Nb2V3N5 (P-6m2)

Nb2V3N5 was modelled from Nb2Mo3N5 (P-6m2; itself made from MoN by substitution) by replacing Mo by V.

Structure relaxed by r2SCAN in the program VASP. Relaxed separately: the machine-learned potential PET-OMat-S.

Computing times, on virtual CPUs of a shared Intel Xeon server
Method | k-points | One run
r2SCAN (VASP) | 13×13×2 | not given
PET-OMat-S | n/a | under 1 s on 1 CPU
PBEsol+DMFT (w2dynamics) | 20×20×4 | 26 min on 8 CPUs
One run is the wall time to compute the 10-atom cell from scratch, at fixed geometry with those k-points, plus any analysis of its bands, orbitals and charges, which differs between methods. DMFT's k-points and times are for primitive cells, which can have fewer atoms, and one run covers its bands and all the iterations of its loop.

The density of states is a broadened average over interpolated bands, and can be 20% or more from the value at the Fermi level itself.

The crystal is hexagonal (P-6m2). Its primitive cell in extended XYZ format, in Å:
10
Lattice="2.8338 0 0 -1.4169 2.4541 0 0 0 13.6839" pbc="T T T"
N 1.417 0.818 9.446
N 1.417 0.818 12.389
N 1.417 0.818 1.295
N 1.417 0.818 4.238
N 1.417 0.818 6.842
Nb 0 0 10.917
Nb 0 0 2.767
V 0 0 8.146
V 0 0 0
V 0 0 5.537

At 0 K, PET-OMat-S finds no imaginary vibration in a supercell of 40 atoms.

Property | Method and value
Formation energy (eV/atom) | r2SCAN gives −1.315, PET-OMat-S gives −1.127
Volume per atom (Å³) | r2SCAN gives 9.52, PET-OMat-S gives 9.66
Bulk modulus (GPa) | PET-OMat-S gives 331
Density of states at E_F (states/eV per atom) | r2SCAN gives 0.12

It has no band gap in r2SCAN, and the states at the Fermi level are mainly V d and Nb d. Dynamical mean-field theory (PBEsol+DMFT in w2dynamics; U = 3.1 eV and J = 0.48 eV on Nb d; U = 5.8 eV and J = 0.64 eV on V d; a static U of 6 eV on N p) describes the paramagnet at 600 K. Such results depend on U and J, and some true Mott insulators stay metals. The paramagnet is a Fermi liquid. It has a mass enhancement of 1.2 and no large unscreened d moment.